Relaxed structures: Rb3O4F

Films of Rb3O4F were cut with (100) or (110) faces. Each has the bulk's composition, and bare surfaces. Indices refer to the conventional cell of the ordered crystal (I4/mmm). The in-plane lattice was held at the bulk's, and all atoms relaxed.

Rb3O4F (I4/mmm), relaxed in LDA (CP2K):
{"group": "I4/mmm", "cell": {"a": 3.938, "c": 19.068}, "sites": [["F", "2b", 0, 0, 0.5], ["O", "4e", 0, 0, 0.1388], ["O", "4e", 0, 0, 0.2085], ["Rb", "2a", 0, 0, 0], ["Rb", "4e", 0, 0, 0.3447]]}

The (100) surface of Rb3O4F (I4/mmm), 10.1 Å film, relaxed in r2SCAN (our DFT code):
40
Lattice="4.0553 0 0 0 19.686 0 0 0 21.0709" pbc="T T F"
O 2.028 5.719 6.5
O 2.028 7.025 6.456
O 2.028 12.661 6.456
O 2.028 13.967 6.5
Rb 2.028 2.824 6.591
Rb 2.028 16.862 6.591
F 2.028 0 6.726
Rb 2.028 9.843 6.709
O 0 4.009 8.357
F 0 9.843 8.434
O 0 15.677 8.357
O 0 2.67 8.494
Rb 0 6.638 8.496
Rb 0 13.048 8.496
O 0 17.016 8.494
Rb 0 0 8.608
F 2.028 0 10.535
Rb 2.028 3.134 10.535
O 2.028 5.837 10.535
O 2.028 7.18 10.535
Rb 2.028 9.843 10.535
O 2.028 12.506 10.535
O 2.028 13.849 10.535
Rb 2.028 16.552 10.535
Rb 0 0 12.463
O 0 2.67 12.577
Rb 0 6.638 12.575
F 0 9.843 12.637
Rb 0 13.048 12.575
O 0 17.016 12.577
O 0 4.009 12.713
O 0 15.677 12.713
F 2.028 0 14.344
Rb 2.028 9.843 14.361
Rb 2.028 2.824 14.48
Rb 2.028 16.862 14.48
O 2.028 5.719 14.571
O 2.028 7.025 14.614
O 2.028 12.661 14.614
O 2.028 13.967 14.571

The (100) surface of Rb3O4F (I4/mmm), 10.1 Å film, relaxed in PBEsol (our DFT code):
40
Lattice="4.0351 0 0 0 19.4898 0 0 0 21.0709" pbc="T T F"
O 2.018 5.646 6.506
O 2.018 6.951 6.488
O 2.018 12.539 6.488
O 2.018 13.844 6.506
Rb 2.018 2.794 6.619
Rb 2.018 16.696 6.619
Rb 2.018 9.745 6.73
F 2.018 0 6.75
O 0 3.986 8.356
F 0 9.745 8.432
O 0 15.503 8.356
O 0 2.649 8.5
Rb 0 6.573 8.504
Rb 0 12.917 8.504
O 0 16.841 8.5
Rb 0 0 8.611
F 2.018 0 10.535
Rb 2.018 3.095 10.535
O 2.018 5.762 10.535
O 2.018 7.104 10.535
Rb 2.018 9.745 10.535
O 2.018 12.386 10.535
O 2.018 13.728 10.535
Rb 2.018 16.395 10.535
Rb 0 0 12.46
O 0 2.649 12.571
Rb 0 6.573 12.567
F 0 9.745 12.638
Rb 0 12.917 12.567
O 0 16.841 12.571
O 0 3.986 12.715
O 0 15.503 12.715
F 2.018 0 14.32
Rb 2.018 9.745 14.341
Rb 2.018 2.794 14.452
Rb 2.018 16.696 14.452
O 2.018 5.646 14.565
O 2.018 6.951 14.583
O 2.018 12.539 14.583
O 2.018 13.844 14.565

The (100) surface of Rb3O4F (I4/mmm), 10.1 Å film, relaxed in LDA (CP2K):
40
Lattice="3.938 0 0 0 19.0664 0 0 0 21.0709" pbc="T T F"
O 1.969 5.515 6.633
O 1.969 6.822 6.582
O 1.969 12.244 6.582
O 1.969 13.552 6.633
Rb 1.969 2.756 6.684
Rb 1.969 16.31 6.684
F 1.969 0 6.829
Rb 1.969 9.533 6.791
O 0 3.93 8.421
O 0 15.136 8.421
O 0 2.593 8.547
F 0 9.533 8.51
O 0 16.474 8.547
Rb 0 6.48 8.557
Rb 0 12.586 8.557
Rb 0 0 8.652
F 1.969 0 10.535
Rb 1.969 3.002 10.535
O 1.969 5.616 10.535
O 1.969 6.956 10.535
Rb 1.969 9.533 10.535
O 1.969 12.11 10.535
O 1.969 13.45 10.535
Rb 1.969 16.065 10.535
Rb 0 0 12.419
O 0 2.593 12.523
Rb 0 6.48 12.514
Rb 0 12.586 12.514
O 0 16.474 12.523
F 0 9.533 12.561
O 0 3.93 12.65
O 0 15.136 12.65
F 1.969 0 14.242
Rb 1.969 9.533 14.28
Rb 1.969 2.756 14.387
O 1.969 5.515 14.437
O 1.969 13.552 14.437
Rb 1.969 16.31 14.387
O 1.969 6.822 14.489
O 1.969 12.244 14.489

The (110) surface of Rb3O4F (I4/mmm), 11.4 Å film, relaxed in r2SCAN (our DFT code):
32
Lattice="5.7351 0 0 -2.8675 9.843 0 0 0 21.5604" pbc="T T F"
O 2.868 2.765 6.467
Rb 0 3.025 6.464
O 2.868 4.088 6.499
O 0 5.754 6.499
Rb 2.868 6.818 6.464
O 0 7.078 6.467
F 0 0 6.64
Rb 2.868 0 6.655
F 2.868 0 9.347
O 0 2.705 9.3
O 0 4.04 9.271
O 2.868 5.803 9.271
O 2.868 7.138 9.3
Rb 0 0 9.414
Rb 2.868 3.129 9.365
Rb 0 6.714 9.365
Rb 2.868 0 12.147
F 0 0 12.213
Rb 0 3.129 12.195
Rb 2.868 6.714 12.195
O 2.868 2.705 12.261
O 2.868 4.04 12.289
O 0 5.803 12.289
O 0 7.138 12.261
Rb 0 0 14.906
F 2.868 0 14.921
O 0 2.765 15.094
Rb 2.868 3.025 15.097
O 0 4.088 15.062
O 2.868 5.754 15.062
Rb 0 6.818 15.097
O 2.868 7.078 15.094

The (110) surface of Rb3O4F (I4/mmm), 11.4 Å film, relaxed in PBEsol (our DFT code):
32
Lattice="5.7065 0 0 -2.8533 9.7449 0 0 0 21.5604" pbc="T T F"
O 2.853 2.75 6.49
Rb 0 2.988 6.498
O 2.853 4.073 6.511
O 0 5.672 6.511
Rb 2.853 6.757 6.498
O 0 6.995 6.49
F 0 0 6.668
Rb 2.853 0 6.679
F 2.853 0 9.349
O 0 2.686 9.313
O 0 4.02 9.274
O 2.853 5.725 9.274
O 2.853 7.059 9.313
Rb 0 0 9.421
Rb 2.853 3.096 9.368
Rb 0 6.649 9.368
Rb 2.853 0 12.14
F 0 0 12.211
O 2.853 2.686 12.248
Rb 0 3.096 12.192
Rb 2.853 6.649 12.192
O 0 7.059 12.248
O 2.853 4.02 12.286
O 0 5.725 12.286
Rb 0 0 14.881
F 2.853 0 14.892
O 0 4.073 15.05
O 2.853 5.672 15.05
O 0 2.75 15.07
Rb 2.853 2.988 15.063
Rb 0 6.757 15.063
O 2.853 6.995 15.07

The (110) surface of Rb3O4F (I4/mmm), 11.4 Å film, relaxed in LDA (CP2K):
32
Lattice="5.5691 0 0 -2.7846 9.5332 0 0 0 21.5604" pbc="T T F"
O 2.785 2.675 6.601
Rb 0 2.9 6.586
O 2.785 3.998 6.641
O 0 5.535 6.641
Rb 2.785 6.633 6.586
O 0 6.858 6.601
F 0 0 6.75
Rb 2.785 0 6.751
O 0 2.614 9.341
O 0 3.948 9.302
O 2.785 5.585 9.302
O 2.785 6.919 9.341
F 2.785 0 9.387
Rb 2.785 3.001 9.41
Rb 0 6.533 9.41
Rb 0 0 9.452
Rb 2.785 0 12.108
F 0 0 12.173
O 2.785 2.614 12.22
Rb 0 3.001 12.15
Rb 2.785 6.533 12.15
O 0 6.919 12.22
O 2.785 3.948 12.258
O 0 5.585 12.258
Rb 0 0 14.81
F 2.785 0 14.811
O 0 3.998 14.92
O 2.785 5.535 14.92
O 0 2.675 14.959
Rb 2.785 2.9 14.974
Rb 0 6.633 14.974
O 2.785 6.858 14.959
